Relaxed structures: Ga3AsSb2

One point defect at a time was put into Ga3AsSb2: As vacancy; As-on-Sb antisite (site 3 of 3); Li interstitial. The perfect cell has 24 atoms. Its lattice was held, and the atoms relaxed.

A neutral As-on-Sb antisite (site 3 of 3) in Ga3AsSb2 (Pmm2), 24-atom cell, relaxed in r2SCAN:
{"group": "Amm2", "cell": {"a": 12.704, "b": 8.467, "c": 11.921}, "sites": [["As", "2a", 0, 0, 0.1253], ["As", "4c", 0.3339, 0, 0.1248], ["As", "4c", 0.3378, 0, 0.6253], ["Ga", "2b", 0.5, 0, 0.0073], ["Ga", "2b", 0.5, 0, 0.5071], ["Ga", "4c", 0.1674, 0, 0.0086], ["Ga", "4c", 0.1779, 0, 0.5051], ["Ga", "4d", 0, 0.2383, 0.2478], ["Ga", "8f", 0.3344, 0.2494, 0.7405], ["Sb", "2a", 0, 0, 0.625], ["Sb", "4e", 0.5, 0.2498, 0.3747], ["Sb", "8f", 0.1695, 0.2497, 0.3752]]}

A neutral As-on-Sb antisite (site 3 of 3) in Ga3AsSb2 (Pmm2), 24-atom cell, relaxed in PBEsol:
{"group": "Amm2", "cell": {"a": 12.68, "b": 8.444, "c": 11.891}, "sites": [["As", "2a", 0, 0, 0.125], ["As", "4c", 0.334, 0, 0.1249], ["As", "4c", 0.3379, 0, 0.6253], ["Ga", "2b", 0.5, 0, 0.0079], ["Ga", "2b", 0.5, 0, 0.5069], ["Ga", "4c", 0.1674, 0, 0.0092], ["Ga", "4c", 0.178, 0, 0.5051], ["Ga", "4d", 0, 0.2382, 0.2479], ["Ga", "8f", 0.3345, 0.2495, 0.7403], ["Sb", "2a", 0, 0, 0.6247], ["Sb", "4e", 0.5, 0.2499, 0.8747], ["Sb", "8f", 0.1696, 0.2499, 0.8751]]}

A neutral Li interstitial in Ga3AsSb2 (Pmm2), 24-atom cell, relaxed in r2SCAN:
{"group": "Amm2", "cell": {"a": 12.704, "b": 8.467, "c": 11.921}, "sites": [["As", "4c", 0.3392, 0, 0.6248], ["As", "4c", 0.3412, 0, 0.1278], ["Ga", "2b", 0.5, 0, 0.0061], ["Ga", "2b", 0.5, 0, 0.5059], ["Ga", "4c", 0.1792, 0, 0.5082], ["Ga", "4c", 0.1857, 0, 0.0079], ["Ga", "4d", 0, 0.2441, 0.2529], ["Ga", "8f", 0.3374, 0.2479, 0.7384], ["Li", "2a", 0, 0, 0.8828], ["Sb", "2a", 0, 0, 0.1224], ["Sb", "2a", 0, 0, 0.6251], ["Sb", "4e", 0.5, 0.2498, 0.8751], ["Sb", "8f", 0.1741, 0.2484, 0.3753]]}

A neutral Li interstitial in Ga3AsSb2 (Pmm2), 24-atom cell, relaxed in PBEsol:
{"group": "Amm2", "cell": {"a": 12.68, "b": 8.444, "c": 11.891}, "sites": [["As", "4c", 0.3393, 0, 0.6249], ["As", "4c", 0.3415, 0, 0.1283], ["Ga", "2b", 0.5, 0, 0.0062], ["Ga", "2b", 0.5, 0, 0.506], ["Ga", "4c", 0.1791, 0, 0.5083], ["Ga", "4c", 0.1858, 0, 0.0078], ["Ga", "4d", 0, 0.2437, 0.2526], ["Ga", "8f", 0.3373, 0.2477, 0.7386], ["Li", "2a", 0, 0, 0.882], ["Sb", "2a", 0, 0, 0.1213], ["Sb", "2a", 0, 0, 0.6251], ["Sb", "4e", 0.5, 0.2499, 0.8752], ["Sb", "8f", 0.1739, 0.2484, 0.3752]]}
